Orthorhombic Ir4Ni5Pt from first principles

This crystal was modelled from Co2Pt3 (I4/mmm) by replacing 83.3% of the Pt by Ni in an ordered pattern, then replacing Co by Ir.

How was it computed?
Structure relaxed by PBEsol in a DFT program. Relaxed separately: the machine-learned potential PET-OMat-S and r2SCAN.

Computing times, on virtual CPUs of a shared AMD EPYC server
Method | k-points | One run
PBEsol | 9×9×9 | 97 s on 8 CPUs
r2SCAN | 9×9×9 | 3 min on 4 CPUs
PET-OMat-S | n/a | under 1 s on 1 CPU
One run is the wall time to compute the 10-atom cell from scratch, at fixed geometry with those k-points, plus any analysis of its bands, orbitals and charges, which differs between methods.

The density of states is a broadened average over interpolated bands, and can be 20% or more from the value at the Fermi level itself. The spins were started parallel, and another order may lie lower.

Where are the atoms?
The crystal is orthorhombic (Amm2). Its primitive cell in POSCAR format:
Ir4Ni5Pt
1.0
3.7238 0 0
0 0 3.7232
0 -8.9562 -1.8616
Ir Ni Pt
4 5 1
Direct
0 0.4027 0.8055
0.5 0.903 0.806
0.5 0.1006 0.2013
0 0.6007 0.2014
0 0.0016 0.0033
0.5 0.5015 0.003
0 0.1977 0.3953
0.5 0.6976 0.3952
0.5 0.2992 0.5984
0 0.7953 0.5906

What does the calculation predict?
Property | Method and value
Formation energy (eV/atom) | PBEsol gives 0.040, PET-OMat-S gives 0.034
Spin moment per atom (μB) | PBEsol gives 0.04, r2SCAN gives 0.23
Volume per atom (Å³) | PBEsol gives 12.42, PET-OMat-S gives 12.86
Bulk modulus (GPa) | PET-OMat-S gives 248
Density of states at E_F (states/eV per atom) | PBEsol gives 1.50, r2SCAN gives 1.17

It has no band gap in PBEsol, and the states at the Fermi level are mainly Ni d and Ir d. The hybrid HSE06 in a DFT program has no result, as its electronic state failed the program's own checks.

What is known of its stability?
At 0 K, PET-OMat-S finds no imaginary vibration in a supercell of 40 atoms. In PBEsol it is unstable against its elements.